Relaxed structures: Cr2Al

Superlattices of Cr2Al and Cr2Ga were built with (001) interfaces. Each has n planes of Al and then n of Ga, and n was varied. Each stands free: its atoms and lattice relaxed, so the two kinds of layer share one in-plane lattice. The two pure crystals are given unstrained, in the same structure.

Cr2Al (I4/mmm), relaxed in r2SCAN (our DFT code):
{"group": "I4/mmm", "cell": {"a": 2.929, "c": 8.637}, "sites": [["Al", "2a", 0, 0, 0], ["Cr", "4e", 0, 0, 0.315]]}

Cr2Al (I4/mmm), relaxed in AM05 (VASP):
{"group": "I4/mmm", "cell": {"a": 2.919, "c": 8.57}, "sites": [["Al", "2a", 0, 0, 0], ["Cr", "4e", 0, 0, 0.3152]]}

Cr2Al (I4/mmm), relaxed in HSE06 (our DFT code):
{"group": "I4/mmm", "cell": {"a": 2.903, "c": 8.679}, "sites": [["Al", "2a", 0, 0, 0], ["Cr", "4e", 0, 0, 0.3139]]}

Cr4AlGa (P4/mmm), 1 + 1 superlattice, spin-polarized, relaxed in PBEsol (our DFT code) (doubtful):
{"group": "P4/mmm", "cell": {"a": 2.946, "c": 8.456}, "sites": [["Al", "1d", 0.5, 0.5, 0.5], ["Cr", "2g", 0, 0, 0.3162], ["Cr", "2h", 0.5, 0.5, 0.1804], ["Ga", "1a", 0, 0, 0]]}

Cr4AlGa (P4/mmm), 1 + 1 superlattice, spin-polarized, relaxed in AM05 (VASP):
{"group": "P4/mmm", "cell": {"a": 2.928, "c": 8.469}, "sites": [["Al", "1d", 0.5, 0.5, 0.5], ["Cr", "2g", 0, 0, 0.3141], ["Cr", "2h", 0.5, 0.5, 0.1817], ["Ga", "1a", 0, 0, 0]]}

Cr4AlGa (P4/nmm), 2 + 2 superlattice, relaxed in PBEsol (our DFT code):
{"group": "P4/nmm", "origin": 2, "cell": {"a": 2.933, "c": 16.935}, "sites": [["Al", "2c", 0.25, 0.25, 0.6264], ["Cr", "2c", 0.25, 0.25, 0.2809], ["Cr", "2c", 0.25, 0.25, 0.467], ["Cr", "2c", 0.25, 0.25, 0.7854], ["Cr", "2c", 0.25, 0.25, 0.9666], ["Ga", "2c", 0.25, 0.25, 0.1236]]}

Cr4AlGa (P4/nmm), 2 + 2 superlattice, relaxed in AM05 (VASP):
{"group": "P4/nmm", "origin": 2, "cell": {"a": 2.928, "c": 16.931}, "sites": [["Al", "2c", 0.25, 0.25, 0.6264], ["Cr", "2c", 0.25, 0.25, 0.2809], ["Cr", "2c", 0.25, 0.25, 0.467], ["Cr", "2c", 0.25, 0.25, 0.7855], ["Cr", "2c", 0.25, 0.25, 0.9666], ["Ga", "2c", 0.25, 0.25, 0.1237]]}

Cr2Ga (I4/mmm), relaxed in PBEsol (our DFT code):
{"group": "I4/mmm", "cell": {"a": 2.944, "c": 8.368}, "sites": [["Cr", "4e", 0, 0, 0.3172], ["Ga", "2a", 0, 0, 0]]}

Cr2Ga (I4/mmm), relaxed in AM05 (VASP):
{"group": "I4/mmm", "cell": {"a": 2.939, "c": 8.358}, "sites": [["Cr", "4e", 0, 0, 0.3172], ["Ga", "2a", 0, 0, 0]]}
